Relaxed structures: Ba2BiTaO6

Films of Ba2BiTaO6 with (010) faces were cut to different thicknesses. Each has the bulk's composition, and bare surfaces. Indices refer to the conventional cell of the ordered crystal (C2/m). The in-plane lattice was held at the bulk's, and all atoms relaxed.

The (010) surface of Ba2BiTaO6 (C2/m), 6.1 Å film, relaxed in r2SCAN (VASP):
20
Lattice="8.5449 0.0087 0 -0.0548 6.1143 0 0 0 18.8775" pbc="T T F"
O 0.049 1.506 6.981
O 8.441 4.617 6.981
Bi 4.272 0.004 7.793
Ta 0 0 8.042
Ba 6.614 3.025 7.996
Ba 1.877 3.098 7.996
O 6.538 0.111 8.283
O 1.952 6.012 8.283
O 4.191 1.637 9.069
O 4.299 4.486 9.069
O 0.054 1.424 9.808
O 8.436 4.699 9.808
O 6.252 2.959 10.595
O 2.238 3.164 10.595
Ta 4.245 3.061 10.836
Ba 6.176 0.045 10.881
Ba 2.314 6.078 10.881
Bi -0.027 3.057 11.085
O 4.196 1.555 11.896
O 4.294 4.568 11.896

The (010) surface of Ba2BiTaO6 (C2/m), 9.1 Å film, relaxed in r2SCAN (VASP):
30
Lattice="8.5449 0.0087 0 -0.0548 6.1143 0 0 0 21.9239" pbc="T T F"
O 0.084 1.526 6.73
O 8.406 4.597 6.73
Ta 0 0 7.811
Ba 6.745 3.024 7.879
Ba 1.745 3.099 7.879
Bi 4.272 0.004 8.117
O 6.522 0.224 8.131
O 1.968 5.899 8.131
O 0.153 1.408 9.404
O 8.338 4.715 9.404
O 4.073 1.614 9.512
O 4.417 4.509 9.512
Ba 1.909 0.005 10.962
O 6.162 2.819 10.962
Bi -0.027 3.057 10.962
Ta 4.245 3.061 10.962
O 2.328 3.304 10.962
Ba 6.581 6.118 10.962
O 4.073 1.614 12.412
O 4.417 4.509 12.412
O 0.153 1.408 12.52
O 8.338 4.715 12.52
Bi 4.272 0.004 13.807
O 6.522 0.224 13.793
O 1.968 5.899 13.793
Ba 6.745 3.024 14.044
Ba 1.745 3.099 14.044
Ta 0 0 14.113
O 0.084 1.526 15.194
O 8.406 4.597 15.194

The (010) surface of Ba2BiTaO6 (C2/m), 12.2 Å film, relaxed in r2SCAN (VASP):
40
Lattice="8.5449 0.0087 0 -0.0548 6.1143 0 0 0 24.9703" pbc="T T F"
O 0.102 1.507 6.816
O 8.388 4.616 6.816
Ta 0 0 7.885
Bi 4.272 0.004 7.858
Ba 6.67 3.01 7.92
Ba 1.82 3.113 7.92
O 6.541 0.227 8.193
O 1.949 5.896 8.193
O 4.066 1.617 9.169
O 4.424 4.506 9.169
O 0.156 1.433 9.574
O 8.334 4.69 9.574
O 6.205 2.769 10.623
O 2.285 3.354 10.623
Ba 2.103 0.005 10.847
Ta 4.245 3.061 10.789
Ba 6.387 6.118 10.847
Bi -0.027 3.057 10.993
O 4.011 1.666 12.045
O 4.479 4.457 12.045
O 0.234 1.395 12.925
O 8.256 4.728 12.925
Bi 4.272 0.004 13.977
Ba 2.142 3.057 14.123
Ba 6.348 3.066 14.123
Ta 0 0 14.181
O 6.585 0.301 14.347
O 1.905 5.822 14.347
O 4.089 1.628 15.396
O 4.401 4.495 15.396
O 0.179 1.445 15.801
O 8.311 4.678 15.801
O 6.249 2.843 16.777
O 2.241 3.28 16.777
Ba 6.12 0.06 17.05
Ba 2.371 6.062 17.05
Bi -0.027 3.057 17.112
Ta 4.245 3.061 17.086
O 4.143 1.555 18.154
O 4.347 4.568 18.154
